Relaxed structures: Sn2CGe

A uniaxial stress strained Sn2CGe along [1-100]. Positive strain is tensile. Indices refer to the conventional cell of the ordered crystal (R3m). The atoms and the rest of the lattice relaxed, so that the only stress is the imposed one.

Sn2CGe (R3m), -1% uniaxial strain along [1-100], relaxed in PBEsol (GPAW):
{"group": "Cm", "cell": {"a": 6.686, "b": 3.914, "c": 6.983, "beta": 108.41}, "sites": [["C", "2a", 0.3751, 0.5, 0.6251], ["Ge", "2a", 0.3794, 0, 0.1351], ["Sn", "2a", 0.0106, 0.5, 0.5333], ["Sn", "2a", 0.4848, 0.5, 0.9565]]}

Sn2CGe (R3m), +1% uniaxial strain along [1-100], relaxed in PBEsol (GPAW):
{"group": "Cm", "cell": {"a": 6.821, "b": 3.884, "c": 6.992, "beta": 109.17}, "sites": [["C", "2a", 0.1251, 0, 0.3751], ["Ge", "2a", 0.1231, 0.5, 0.866], ["Sn", "2a", 0.0135, 0, 0.0426], ["Sn", "2a", 0.4884, 0, 0.4663]]}

Sn2CGe (R3m), +2% uniaxial strain along [1-100], relaxed in PBEsol (GPAW):
{"group": "Cm", "cell": {"a": 6.888, "b": 3.868, "c": 6.997, "beta": 109.56}, "sites": [["C", "2a", 0.125, 0, 0.3752], ["Ge", "2a", 0.1243, 0.5, 0.8664], ["Sn", "2a", 0.0127, 0, 0.0422], ["Sn", "2a", 0.488, 0, 0.4661]]}

Sn2CGe (R3m), +2% uniaxial strain along [1-100], other dimensions held, relaxed in PBEsol (GPAW):
{"group": "Cm", "cell": {"a": 6.888, "b": 3.899, "c": 7.002, "beta": 109.14}, "sites": [["C", "2a", 0.1245, 0, 0.3748], ["Ge", "2a", 0.1245, 0.5, 0.8669], ["Sn", "2a", 0.0132, 0, 0.0421], ["Sn", "2a", 0.4878, 0, 0.4662]]}
